Relaxed structures: NbSTe

In a sheet of NbSTe, every Nb atom was replaced by Mo, Sn or Re. Each began in the structure of NbSTe, and the atoms and the in-plane lattice relaxed within its symmetry.

A sheet of NbSTe, relaxed in PBE (GPAW):
3
Lattice="3.5231 0 0 -1.7616 3.0511 0 0 0 16.3972" pbc="T T F"
S 1.762 1.017 6.523
Nb 0 2.034 7.927
Te 1.762 1.017 9.883

A sheet of SnSTe, unstable to distortion according to a learned potential, relaxed in PBE (GPAW):
3
Lattice="3.6362 0 0 -1.8181 3.1491 0 0 0 16.3898" pbc="T T F"
S 1.818 1.05 6.246
Sn 0 2.099 7.785
Te 1.818 1.05 10.282

A sheet of ReSTe, unstable to distortion according to a learned potential, relaxed in PBE (GPAW):
3
Lattice="3.2522 0 0 -1.6261 2.8165 0 0 0 16.3111" pbc="T T F"
S 1.626 0.939 6.412
Re 0 1.878 7.853
Te 1.626 0.939 9.936

A sheet of ReSTe, held on the lattice of NbSTe, spin-polarized, relaxed in PBE (GPAW):
3
Lattice="3.5235 0 0 -1.7618 3.0515 0 0 0 16.3972" pbc="T T F"
S 1.762 1.017 6.644
Re 0 2.034 7.957
Te 1.762 1.017 9.732
